Trigonal BeMg2Zn2Te5 from first principles

BeMg2Zn2Te5 was built from BeHg2Zn2Te5 (R3m; itself made from HgTe by substitution) by replacing Hg by Mg.

Structure relaxed by r2SCAN in a DFT program. Also run on that structure: r2SCAN+SOC. Relaxed separately: the hybrid HSE06 and PBEsol.

Computing times, on virtual CPUs of a shared Intel Xeon server
Method | k-points | One run
r2SCAN | 6×6×6 | 2.3 min on 1 CPU
PBEsol | 6×6×6 | 1.8 min on 1 CPU
r2SCAN+SOC | 6×6×6 | 7 min on 2 CPUs
HISS | 4×4×4 | 2.3 min on 4 CPUs
HSE06 | 4×4×4 | 2 min on 8 CPUs
One run is the wall time to compute the 10-atom cell from scratch, at fixed geometry with those k-points, plus any analysis of its bands, orbitals and charges, which differs between methods. Semilocal runs correct the energies, forces and stresses of HISS and HSE06 for a coarse k-mesh, and a single run's time leaves them out.

The HSE06 k-mesh is coarse, which can put its gap about 0.05 eV off.

Property | r2SCAN | HSE06 | PBEsol | r2SCAN+SOC
Band gap (eV) | 2.17 | 2.59 | 1.61 | 1.90
Formation energy (eV/atom) | −0.699 | −0.719 | −0.516 | n/a
Volume per atom (Å³) | 29.36 | 29.44 | 28.74 | n/a
Bulk modulus (GPa) | n/a | n/a | 45 | n/a
Harmonic-mean electron mass (m_e) | 0.167 | 0.161 | 0.133 | n/a
Harmonic-mean hole mass (m_e) | 0.34 | 0.34 | 0.31 | n/a
Long-wavelength refractive index | n/a | n/a | 2.70 | n/a
Shear modulus (GPa) | n/a | n/a | 18 | n/a

In r2SCAN the gap is direct; the valence edge is mainly Te p; the conduction edge is mainly Zn s and Te s.

At 0 K, r2SCAN finds no imaginary vibration at the zone centre, though PBEsol finds a vibration that is very soft or unstable.

The crystal is trigonal, R3m (No. 160, hexagonal axes), with a = 4.343 Å, c = 53.915 Å. Its sites are Be 3a (0, 0, 0.1995); Zn 3a (0, 0, 0.5951), 3a (0, 0, 0.8046); Te 3a (0, 0, 0.9451), 3a (0, 0, 0.5461), 3a (0, 0, 0.1542), 3a (0, 0, 0.7557), 3a (0, 0, 0.3506); Mg 3a (0, 0, 0.9969), 3a (0, 0, 0.4022). Mg has 4 Te at 2.73 to 2.79 Å; Be has 4 Te at 2.44 to 2.61 Å; Zn has 4 Te at 2.64 to 2.66 Å.